Relaxed structures: RuRh2Pt

Films of RuRh2Pt with (100) faces were cut to different thicknesses. Each has the bulk's composition, and bare surfaces. The in-plane lattice was held at the bulk's, and all atoms relaxed.

RuRh2Pt (I-4m2), relaxed in r2SCAN+SOC:
{"group": "I-4m2", "cell": {"a": 3.817, "c": 7.699}, "sites": [["Pt", "2d", 0, 0.5, 0.75], ["Rh", "2b", 0, 0, 0.5], ["Rh", "2c", 0, 0.5, 0.25], ["Ru", "2a", 0, 0, 0]]}

The (100) surface of RuRh2Pt (I-4m2), 3.8 Å film, relaxed in r2SCAN:
8
Lattice="3.816 0 0 0 7.7023 0 0 0 14.899" pbc="T T F"
Rh 1.908 0.028 6.406
Pt 0 2.097 6.511
Rh 0 5.574 6.574
Ru 1.908 3.854 6.859
Ru 0 0.002 8.04
Rh 1.908 1.723 8.325
Pt 1.908 5.948 8.388
Rh 0 3.879 8.493

The (100) surface of RuRh2Pt (I-4m2), 3.8 Å film, relaxed in PBEsol:
8
Lattice="3.7981 0 0 0 7.6564 0 0 0 14.899" pbc="T T F"
Rh 1.899 0.014 6.452
Pt 0 2.046 6.519
Rh 0 5.592 6.58
Ru 1.899 3.832 6.796
Ru 0 0.004 8.103
Rh 1.899 1.763 8.319
Rh 0 3.843 8.447
Pt 1.899 5.874 8.38

The (100) surface of RuRh2Pt (I-4m2), 3.8 Å film, relaxed in r2SCAN+SOC:
8
Lattice="3.8169 0 0 0 7.6991 0 0 0 14.899" pbc="T T F"
Rh 1.908 0.03 6.404
Pt 0 2.091 6.516
Rh 0 5.58 6.574
Ru 1.908 3.847 6.856
Ru 0 7.697 8.043
Rh 1.908 1.731 8.325
Pt 1.908 5.941 8.383
Rh 0 3.879 8.496

The (100) surface of RuRh2Pt (I-4m2), 5.7 Å film, relaxed in r2SCAN:
12
Lattice="3.816 0 0 0 7.7023 0 0 0 16.7981" pbc="T T F"
Pt 0 1.952 6.549
Rh 1.908 0.003 6.563
Ru 1.908 3.855 6.596
Rh 0 5.739 6.568
Rh 1.908 1.929 8.399
Rh 0 3.864 8.399
Pt 1.908 5.784 8.399
Ru 0 7.688 8.399
Rh 1.908 0.003 10.235
Pt 0 1.952 10.249
Ru 1.908 3.855 10.202
Rh 0 5.739 10.23

The (100) surface of RuRh2Pt (I-4m2), 5.7 Å film, relaxed in PBEsol:
12
Lattice="3.7981 0 0 0 7.6564 0 0 0 16.7981" pbc="T T F"
Rh 1.899 0.002 6.57
Pt 0 1.938 6.558
Ru 1.899 3.832 6.598
Rh 0 5.71 6.577
Rh 1.899 1.918 8.399
Rh 0 3.838 8.399
Pt 1.899 5.746 8.399
Ru 0 7.645 8.399
Rh 1.899 0.002 10.228
Pt 0 1.938 10.24
Ru 1.899 3.832 10.2
Rh 0 5.71 10.221

The (100) surface of RuRh2Pt (I-4m2), 5.7 Å film, relaxed in r2SCAN+SOC:
12
Lattice="3.8169 0 0 0 7.6991 0 0 0 16.7981" pbc="T T F"
Pt 0 1.95 6.549
Rh 1.908 0.006 6.561
Ru 1.908 3.851 6.593
Rh 0 5.737 6.568
Rh 1.908 1.93 8.399
Rh 0 3.861 8.399
Pt 1.908 5.78 8.399
Ru 0 7.686 8.399
Rh 1.908 0.006 10.237
Pt 0 1.95 10.249
Ru 1.908 3.851 10.205
Rh 0 5.737 10.23

The (100) surface of RuRh2Pt (I-4m2), 7.6 Å film, relaxed in r2SCAN:
16
Lattice="3.816 0 0 0 7.7023 0 0 0 18.6971" pbc="T T F"
Rh 1.908 0.006 6.526
Pt 0 1.982 6.511
Ru 1.908 3.851 6.615
Rh 0 5.71 6.556
Ru 0 7.69 8.261
Rh 1.908 1.942 8.4
Rh 0 3.86 8.411
Pt 1.908 5.768 8.415
Rh 1.908 0.009 10.286
Pt 0 1.917 10.282
Rh 0 5.793 10.297
Ru 1.908 3.838 10.436
Ru 0 0 12.082
Rh 1.908 1.859 12.141
Rh 0 3.857 12.171
Pt 1.908 5.833 12.186

The (100) surface of RuRh2Pt (I-4m2), 7.6 Å film, relaxed in PBEsol:
16
Lattice="3.7981 0 0 0 7.6564 0 0 0 18.6971" pbc="T T F"
Rh 1.899 0.003 6.544
Pt 0 1.961 6.529
Ru 1.899 3.831 6.617
Rh 0 5.687 6.569
Ru 0 7.647 8.291
Rh 1.899 1.927 8.401
Rh 0 3.834 8.409
Pt 1.899 5.735 8.415
Rh 1.899 0.006 10.289
Pt 0 1.907 10.282
Rh 0 5.755 10.296
Ru 1.899 3.819 10.406
Ru 0 0.003 12.08
Rh 1.899 1.859 12.128
Rh 0 3.831 12.153
Pt 1.899 5.789 12.169

The (100) surface of RuRh2Pt (I-4m2), 7.6 Å film, relaxed in r2SCAN+SOC:
16
Lattice="3.8169 0 0 0 7.6991 0 0 0 18.6971" pbc="T T F"
Rh 1.908 0.01 6.525
Pt 0 1.982 6.513
Ru 1.908 3.846 6.611
Rh 0 5.709 6.555
Ru 0 7.687 8.261
Rh 1.908 1.939 8.401
Rh 0 3.857 8.407
Pt 1.908 5.766 8.411
Rh 1.908 0.008 10.29
Pt 0 1.916 10.286
Rh 0 5.788 10.296
Ru 1.908 3.838 10.436
Rh 1.908 1.86 12.142
Ru 0 7.696 12.086
Rh 0 3.86 12.172
Pt 1.908 5.831 12.185

The (100) surface of RuRh2Pt (I-4m2), 9.5 Å film, relaxed in r2SCAN:
20
Lattice="3.816 0 0 0 7.7023 0 0 0 20.5962" pbc="T T F"
Rh 1.908 0.014 6.527
Pt 0 1.978 6.52
Ru 1.908 3.844 6.603
Rh 0 5.712 6.557
Ru 0 7.693 8.292
Rh 1.908 1.915 8.403
Rh 0 3.864 8.392
Pt 1.908 5.791 8.389
Pt 0 1.913 10.298
Ru 1.908 3.849 10.298
Rh 0 5.79 10.298
Rh 1.908 7.701 10.298
Rh 1.908 1.915 12.193
Rh 0 3.864 12.205
Pt 1.908 5.791 12.208
Ru 0 7.693 12.304
Ru 1.908 3.844 13.994
Rh 0 5.712 14.04
Rh 1.908 0.014 14.07
Pt 0 1.978 14.077

The (100) surface of RuRh2Pt (I-4m2), 9.5 Å film, relaxed in PBEsol:
20
Lattice="3.7981 0 0 0 7.6564 0 0 0 20.5962" pbc="T T F"
Rh 1.899 0.009 6.544
Pt 0 1.959 6.54
Ru 1.899 3.825 6.612
Rh 0 5.688 6.574
Ru 0 7.649 8.315
Rh 1.899 1.906 8.406
Rh 0 3.837 8.398
Pt 1.899 5.754 8.397
Pt 0 1.903 10.298
Ru 1.899 3.827 10.298
Rh 0 5.754 10.298
Rh 1.899 7.655 10.298
Rh 1.899 1.906 12.19
Rh 0 3.837 12.198
Pt 1.899 5.754 12.2
Ru 0 7.649 12.281
Ru 1.899 3.825 13.984
Rh 0 5.688 14.022
Rh 1.899 0.009 14.052
Pt 0 1.959 14.056

The (100) surface of RuRh2Pt (I-4m2), 9.5 Å film, relaxed in r2SCAN+SOC:
20
Lattice="3.8169 0 0 0 7.6991 0 0 0 20.5962" pbc="T T F"
Rh 1.908 0.014 6.524
Pt 0 1.977 6.522
Ru 1.908 3.842 6.6
Rh 0 5.712 6.557
Ru 0 7.69 8.293
Rh 1.908 1.915 8.4
Rh 0 3.86 8.391
Pt 1.908 5.787 8.388
Rh 1.908 0 10.298
Pt 0 1.91 10.298
Ru 1.908 3.846 10.298
Rh 0 5.788 10.298
Rh 1.908 1.915 12.196
Rh 0 3.86 12.205
Pt 1.908 5.787 12.208
Ru 0 7.69 12.303
Ru 1.908 3.842 13.996
Rh 0 5.712 14.04
Rh 1.908 0.014 14.072
Pt 0 1.977 14.074
